Monoclinic HfSeSO8 from first principles

This crystal was derived from PtS2O8 (C2/m) by replacing 50% of the S by Se in an ordered pattern, then replacing Pt by Hf.

Our DFT code relaxed the cell in r2SCAN+D3(BJ), with our DFT code's soft PAW datasets, plane waves to 500 eV, Gaussian smearing of 0.02 eV. A copy was also relaxed with the hybrid HSE06+D3(BJ) (our DFT code) and rVV10 (our DFT code).

Computing times, on virtual CPUs of a shared AMD EPYC server
Method | k-points | One run
r2SCAN+D3(BJ) (our DFT code) | 5×5×5 | 83 s on 1 CPU
rVV10 (our DFT code) | 5×5×5 | 76 s on 1 CPU
r2SCAN+rVV10 (VASP) | 5×5×5 | not given
r2SCAN0 (VASP) | 3×3×3 | not given
HSE06+D3(BJ) (our DFT code) | 4×4×4 | 63 s on 2 CPUs
HSE06+D3(BJ) (VASP) | 3×3×3 | not given
HSE06+BSE (VASP) | 5×5×6 | not given
One run is the wall time to compute the 11-atom cell from scratch, at fixed geometry with those k-points, plus any analysis of its bands, orbitals and charges, which differs between methods. Semilocal runs correct the energies, forces and stresses of HSE06+D3(BJ) (our DFT code) for a coarse k-mesh, and a single run's time leaves them out. The time of a method with +BSE in its name includes its semilocal bands and screening, but not the run whose gap it borrows.

A machine-learned potential finds that this structure, once disturbed, distorts and gains at least 79 meV per atom. The formation energy's elemental references include the S8 molecule. HSE06+D3(BJ) (our DFT code): In tests on layered crystals, this functional made a layer's own lattice about 1% too small, and put the layers about 3% too close. The HSE06+D3(BJ) k-mesh is coarse, which can put its gap about 0.1 eV off.

data_HfSeSO8
_symmetry_space_group_name_H-M 'Cm'
_symmetry_Int_Tables_number 8
_cell_length_a 9.916
_cell_length_b 6.22
_cell_length_c 4.957
_cell_angle_alpha 90
_cell_angle_beta 101.56
_cell_angle_gamma 90
loop_
_atom_site_label
_atom_site_fract_x
_atom_site_fract_y
_atom_site_fract_z
O1 0.1513 0 0.3332
O2 0.8495 0 0.635
O3 0.3658 0 0.7569
O4 0.6559 0 0.2587
O5 0.1187 0.2012 0.7969
O6 0.3706 0.3131 0.2137
Se1 0.2022 0 0.6733
S1 0.8018 0 0.3272
Hf1 0.9948 0 0.9946

At 0 K, r2SCAN+D3(BJ) finds it unstable, with imaginary vibration at the zone centre (down to 68i cm⁻¹).

Method | Band gap (eV) | Formation energy (eV/atom) | Volume per atom (Å³) | Harmonic-mean electron mass (m_e)
r2SCAN+D3(BJ) | 3.95 | −1.644 | 13.62 | n/a
HSE06+D3(BJ) | 5.37 | −1.576 | 13.84 | n/a
rVV10 | 2.79 | −1.544 | 13.83 | 0.878

In r2SCAN+D3(BJ) the gap is direct; the valence edge is mainly O p. Local-orbital LDA in the program SIESTA disagrees on the volume per atom, giving 11.77 Å³. Excitons were added by the Bethe-Salpeter equation (HSE06+BSE, in VASP), on r2SCAN bands moved rigidly to the gap of HSE06+D3(BJ). In tests, such excitons' binding energies lay 10 to 90% above those of published calculations. The ions are held still. In a polar crystal their screening weakens the real binding, at times severalfold if it is well under 1 eV. The equation's k-mesh and limited bands can put its refractive index 5% off, or 10% near the absorption edge. HSE06's gap is often 1 to 3 eV too narrow in a wide-gap crystal, and about 1 eV in a thin film, which puts the excitons too low by as much, and an index up to 15% too high. In HSE06+BSE, the lowest direct exciton's binding energy is 1.98 eV, the lowest bright exciton's energy is 3.98 eV and the mean refractive index at 589 nm is 1.82. The binding energy counts from the smallest direct gap, and that exciton is dark or weak.